Relaxed structures: Pb3SeTe2

In Pb3SeTe2, a fraction x of the Se atoms was replaced by S. Every composition used one cell of 12 atoms with 2 of these sites, and the atoms and the lattice relaxed.

Pb3SeTe2 (P-3m1), relaxed in HSE06 (our DFT code):
{"group": "P-3m1", "cell": {"a": 4.525, "c": 11.086}, "sites": [["Pb", "1b", 0, 0, 0.5], ["Pb", "2d", "1/3", "2/3", 0.8472], ["Se", "1a", 0, 0, 0], ["Te", "2d", "1/3", "2/3", 0.3268]]}

Pb3SeTe2 (started in P-3m1), relaxed in HISS (our DFT code):
{"group": "C2/m", "cell": {"a": 7.816, "b": 4.512, "c": 11.053, "beta": 90.01}, "sites": [["Pb", "2b", 0, 0.5, 0], ["Pb", "4i", 0.1666, 0, 0.3471], ["Se", "2d", 0, 0.5, 0.5], ["Te", "4i", 0.1667, 0, 0.8268]]}

Pb6SeSTe4 (C2/m), relaxed in PBEsol (our DFT code):
{"group": "C2/m", "cell": {"a": 23.099, "b": 4.451, "c": 7.709, "beta": 109.5}, "sites": [["Pb", "4i", 0.0731, 0.5, 0.9129], ["Pb", "4i", 0.0746, 0, 0.4007], ["Pb", "4i", 0.2492, 0.5, 0.7537], ["S", "2a", 0, 0, 0], ["Se", "2d", 0, 0.5, 0.5], ["Te", "4i", 0.1604, 0, 0.8276], ["Te", "4i", 0.1638, 0.5, 0.3301]]}

Pb6SeSTe4 (C2/m), relaxed in r2SCAN (our DFT code):
{"group": "C2/m", "cell": {"a": 23.418, "b": 4.513, "c": 7.814, "beta": 109.49}, "sites": [["Pb", "4i", 0.0735, 0, 0.4127], ["Pb", "4i", 0.0749, 0.5, 0.9016], ["Pb", "4i", 0.2491, 0, 0.2528], ["S", "2d", 0, 0.5, 0.5], ["Se", "2a", 0, 0, 0], ["Te", "4i", 0.1608, 0.5, 0.3283], ["Te", "4i", 0.1637, 0, 0.8296]]}

Pb6SeSTe4 (C2/m), relaxed in HISS (our DFT code):
{"group": "C2/m", "cell": {"a": 23.314, "b": 4.487, "c": 7.774, "beta": 109.46}, "sites": [["Pb", "4i", 0.0738, 0, 0.2346], ["Pb", "4i", 0.0751, 0.5, 0.7482], ["Pb", "4i", 0.2492, 0, 0.7457], ["S", "2b", 0, 0.5, 0], ["Se", "2c", 0, 0, 0.5], ["Te", "4i", 0.1611, 0.5, 0.4939], ["Te", "4i", 0.1638, 0, 0.9977]]}

Pb6SeSTe4 (C2/m), relaxed in LDA (CP2K):
{"group": "C2/m", "cell": {"a": 22.755, "b": 4.39, "c": 7.602, "beta": 109.51}, "sites": [["Pb", "4i", 0.0731, 0, 0.4126], ["Pb", "4i", 0.0745, 0.5, 0.9008], ["Pb", "4i", 0.2493, 0, 0.2535], ["S", "2d", 0, 0.5, 0.5], ["Se", "2a", 0, 0, 0], ["Te", "4i", 0.1605, 0.5, 0.3276], ["Te", "4i", 0.1636, 0, 0.8299]]}

Pb3STe2 (P-3m1), relaxed in HSE06 (our DFT code):
{"group": "P-3m1", "cell": {"a": 4.475, "c": 10.968}, "sites": [["Pb", "1b", 0, 0, 0.5], ["Pb", "2d", "1/3", "2/3", 0.1447], ["S", "1a", 0, 0, 0], ["Te", "2d", "1/3", "2/3", 0.6771]]}

Pb3STe2 (started in P-3m1), relaxed in LDA (CP2K):
{"group": "C2/m", "cell": {"a": 7.562, "b": 4.368, "c": 10.661, "beta": 90.01}, "sites": [["Pb", "2a", 0, 0, 0], ["Pb", "4i", 0.1669, 0.5, 0.6434], ["S", "2c", 0, 0, 0.5], ["Te", "4i", 0.1667, 0.5, 0.1781]]}
